Relaxed structures: Ga2AsSb

The amount of S in Ga2AsSb was varied, by putting it in place of one As atom in cells of 36 and 16 atoms. In each cell the atoms and the lattice relaxed.

S substituting for As in Ga2AsSb (P3m1), 11.1% S, relaxed in r2SCAN (VASP):
{"group": "R3m", "cell": {"a": 12.551, "c": 20.504}, "sites": [["As", "3a", 0, 0, 0.2363], ["As", "3a", 0, 0, 0.9027], ["As", "18c", 0, 0.332, 0.2358], ["Ga", "3a", 0, 0, 0.1161], ["Ga", "3a", 0, 0, 0.4512], ["Ga", "3a", 0, 0, 0.7829], ["Ga", "9b", 0.1068, 0.5534, 0.2717], ["Ga", "9b", 0.1103, 0.2206, 0.2737], ["Ga", "9b", 0.111, 0.2219, 0.9391], ["Ga", "18c", 0.0014, 0.3342, 0.7823], ["S", "3a", 0, 0, 0.5693], ["Sb", "9b", 0.1106, 0.2211, 0.735], ["Sb", "9b", 0.1108, 0.2216, 0.0686], ["Sb", "9b", 0.111, 0.5555, 0.0709]]}

S substituting for As in Ga2AsSb (P3m1), 11.1% S, relaxed in PBEsol (VASP):
{"group": "R3m", "cell": {"a": 12.511, "c": 20.437}, "sites": [["As", "3a", 0, 0, 0.2361], ["As", "3a", 0, 0, 0.5698], ["As", "18c", 0.0014, 0.3348, 0.2359], ["Ga", "3a", 0, 0, 0.1162], ["Ga", "3a", 0, 0, 0.4494], ["Ga", "3a", 0, 0, 0.7849], ["Ga", "9b", 0.1076, 0.5538, 0.6047], ["Ga", "9b", 0.1102, 0.2205, 0.6072], ["Ga", "9b", 0.1109, 0.2218, 0.2723], ["Ga", "18c", 0.0015, 0.3342, 0.1156], ["S", "3a", 0, 0, 0.903], ["Sb", "9b", 0.1105, 0.221, 0.068], ["Sb", "9b", 0.1108, 0.2215, 0.4018], ["Sb", "9b", 0.1111, 0.5555, 0.4043]]}

S substituting for As in Ga2AsSb (P3m1), 25% S, relaxed in r2SCAN (VASP):
16
Lattice="-2.1027 -3.6344 6.7977 2.0961 3.6382 6.7977 -4.1982 7.2722 0.004" pbc="T T T"
As -0.002 2.437 2.551
As -2.094 6.058 2.55
Ga -2.078 1.2 3.254
Ga -4.193 4.883 3.282
Sb -2.112 1.219 5.915
Sb -0.001 4.849 5.985
Sb -4.196 4.852 5.96
Sb -2.101 8.481 5.96
Ga -2.096 -1.194 6.889
Ga -4.198 2.424 6.893
Ga -0.014 2.412 6.889
Ga -2.101 6.061 6.929
As -0.015 2.421 9.349
S -2.094 6.057 9.34
Ga -2.112 1.219 10.116
Ga -4.229 4.828 10.08

S substituting for As in Ga2AsSb (P3m1), 25% S, relaxed in PBEsol (VASP):
16
Lattice="-2.0958 -3.6228 6.7708 2.0895 3.6265 6.7708 -4.1846 7.2488 0.0039" pbc="T T T"
As 0.002 2.432 2.543
As -2.086 6.037 2.543
Ga -2.075 1.198 3.227
Ga -4.179 4.863 3.267
Sb -2.109 1.218 5.879
Sb -4.181 4.836 5.936
Sb -2.093 8.452 5.936
Sb 0.002 4.832 5.967
Ga -2.086 -1.185 6.859
Ga -4.186 2.417 6.866
Ga -0.017 2.399 6.859
Ga -2.092 6.041 6.909
As -0.016 2.409 9.314
S -2.091 6.04 9.315
Ga -4.211 4.814 10.038
Ga -2.106 1.216 10.08
